Trigonal Zr2Ru2AlN3 from first principles

Zr2Ru2AlN3 was modelled from Zr2Ti2AlN3 (P3m1; itself made from Ti4AlN3 by substitution) by replacing Ti by Ru.

We optimised the atoms and lattice with plane-wave LDA, keeping the symmetry. For comparison we relaxed it with the machine-learned potential PET-OMat-S and r2SCAN.

Computing times, on virtual CPUs of a shared Intel Xeon (Granite Rapids) server
Method | k-points | One run
LDA | 12×12×1 | 81 s on 1 CPU
r2SCAN | 12×12×1 | 78 s on 1 CPU
HSE06 | 7×7×1 | 5.3 min on 2 CPUs
PET-OMat-S | n/a | under 1 s on 1 CPU
One run is the wall time to compute the 16-atom cell from scratch, at fixed geometry with those k-points, plus any analysis of its bands, orbitals and charges, which differs between methods.

The density of states is a broadened average over interpolated bands, and can be 20% or more from the value at the Fermi level itself.

The crystal is trigonal (P3m1). Its primitive cell in extended XYZ format, in Å:
16
Lattice="1.6182 2.8029 0 1.6182 -2.8029 0 0 0 -21.8476" pbc="T T T"
N 0 0 -2.077
N 1.618 0.934 -13.061
N 1.618 -0.934 -11.034
N 0 0 -8.945
N 1.618 0.934 -19.332
N 1.618 -0.934 -0.019
Al 0 0 -16.491
Al 1.618 0.934 -5.485
Ru 1.618 0.934 -9.806
Ru 0 0 -12.144
Ru 1.618 -0.934 -18.535
Ru 1.618 0.934 -1.131
Zr 1.618 -0.934 -14.162
Zr 1.618 -0.934 -3.208
Zr 0 0 -20.645
Zr 1.618 -0.934 -7.784

Method | Formation energy (eV/atom) | Volume per atom (Å³) | Bulk modulus (GPa) | Density of states within 0.4 eV of E_F (states/eV per atom)
LDA | −0.681 | 12.39 | n/a | 0.33
PET-OMat-S | −0.494 | 12.97 | 191 | n/a
r2SCAN | −0.543 | 12.93 | n/a | 0.28

It has no band gap in LDA, and the states at the Fermi level are mainly Ru d and Zr d.

At 0 K, PET-OMat-S finds it unstable, with imaginary vibration in a supercell of 64 atoms (down to 63i cm⁻¹).